Relaxed structures: V8CN

Hydrostatic pressure was applied to V8CN. The atoms and the lattice relaxed at each pressure.

V8CN (P4/mmm), at 3 GPa, relaxed in PBE (VASP):
{"group": "P4/mmm", "cell": {"a": 3.935, "c": 7.85}, "sites": [["C", "1c", 0.5, 0.5, 0], ["N", "1d", 0.5, 0.5, 0.5], ["V", "2e", 0, 0.5, 0.5], ["V", "2f", 0, 0.5, 0], ["V", "2g", 0, 0, 0.2498], ["V", "2h", 0.5, 0.5, 0.2521]]}

V8CN (P4/mmm), at 6 GPa, relaxed in PBE (VASP):
{"group": "P4/mmm", "cell": {"a": 3.918, "c": 7.819}, "sites": [["C", "1c", 0.5, 0.5, 0], ["N", "1d", 0.5, 0.5, 0.5], ["V", "2e", 0, 0.5, 0.5], ["V", "2f", 0, 0.5, 0], ["V", "2g", 0, 0, 0.2498], ["V", "2h", 0.5, 0.5, 0.2521]]}

V8CN (P4/mmm), at 9 GPa, relaxed in PBE (VASP):
{"group": "P4/mmm", "cell": {"a": 3.902, "c": 7.79}, "sites": [["C", "1c", 0.5, 0.5, 0], ["N", "1d", 0.5, 0.5, 0.5], ["V", "2e", 0, 0.5, 0.5], ["V", "2f", 0, 0.5, 0], ["V", "2g", 0, 0, 0.2497], ["V", "2h", 0.5, 0.5, 0.252]]}
